Crystal record: FePt6C3 (Cm)

The starting structure is that of FeRh6B3 (Cm), with B replaced by C, and Rh replaced by Pt.

Method
VASP relaxed the atoms and the lattice in PBE, with PBE PAW potentials (C, Fe_pv, Pt), a 520 eV cutoff, Gaussian smearing of 0.1 eV and 4×4×5 k-points along the computed cell's own vectors. The spins are collinear and spin–orbit coupling is left out, so no moment has an orbital part. An atom's moment is the part within a sphere round it, so the atoms' moments needn't add up to the cell's. In a test, such moments on V to Ni lay typically 0.2 to 0.4 μB from measured ordered moments. In a test, a search of spin orders like the one below ended with antiparallel spins for three in four known antiferromagnets, and with parallel ones for seven in eight ferromagnets.

Computing times, on virtual CPUs of a shared Intel Xeon server
Method | k-points | Work | Runs | Total CPU time
PBE (VASP) | 4×4×5 | 1 cell of 20 atoms, relaxed | 6 | 2.8 h
A total includes any relaxation, mostly from another method's geometry, and further runs for band edges, spin states, other properties or references, whose cells and meshes can differ.

The atoms moved far, or the cell changed much in shape, as it relaxed. So its bonds may not be those of the starting structure. The PBE formation energy is against the pure elements, each relaxed by the same method, and has no fitted corrections. In a test on known compounds, such values lay typically 0.05 eV per atom from measured enthalpies, and over 0.18 in one case of ten.

Structure
The crystal is monoclinic (Cm). Its 20-atom cell in POSCAR format:
FePt6C3
1.0
6.6628 -3.8733 0.0232
6.6628 3.8733 0.0232
-0.0018 0 5.151
C Fe Pt
6 2 12
Direct
0.3414 0.8437 0.156
0.8323 0.8323 0.1343
0.8437 0.3414 0.156
0.66 0.1633 0.6611
0.1663 0.1663 0.6556
0.1633 0.66 0.6611
0.5572 0.8983 0.0757
0.8983 0.5572 0.0757
0.2456 0.8717 0.5288
0.8729 0.8729 0.5139
0.8717 0.2456 0.5288
0.7458 0.1312 0.036
0.1325 0.1325 0.0355
0.1312 0.7458 0.036
0.6647 0.6647 0.6151
0.3322 0.3322 0.1411
0.4565 0.4565 0.5946
0.4597 0.0726 0.5906
0.0726 0.4597 0.5906
0.5528 0.5528 0.0889

Spin moments in μB, in the same order of atoms:
PBE: −0.05 −0.08 −0.05 0.00 0.00 0.00 2.28 2.28 −0.01 −0.03 −0.01 −0.02 −0.04 −0.02 0.12 0.08 0.01 0.05 0.05 0.05

Results
Net spin moment of the 20-atom cell: PBE gives 4.62 μB
Formation energy: PBE gives 0.481 eV/atom
Volume: PBE gives 13.29 Å³ per atom

In PBE the state given has parallel spins, and no gap or one of under 0.1 eV. Its spins started with sizes of 3 μB on Fe. The crystal was first relaxed from a start with parallel spins, and one other pattern of signs was then tried at that geometry. The first state is the one given. The other had antiparallel spins that cancel, and lay 118 meV per atom of Fe above it. An order that wasn't tried may lie lower. The relaxation kept the symmetry of the atoms and their starting spins. Any distortions of under 0.02 Å were then averaged out.

As the formation energy is positive, the crystal is unstable against its elements in this method.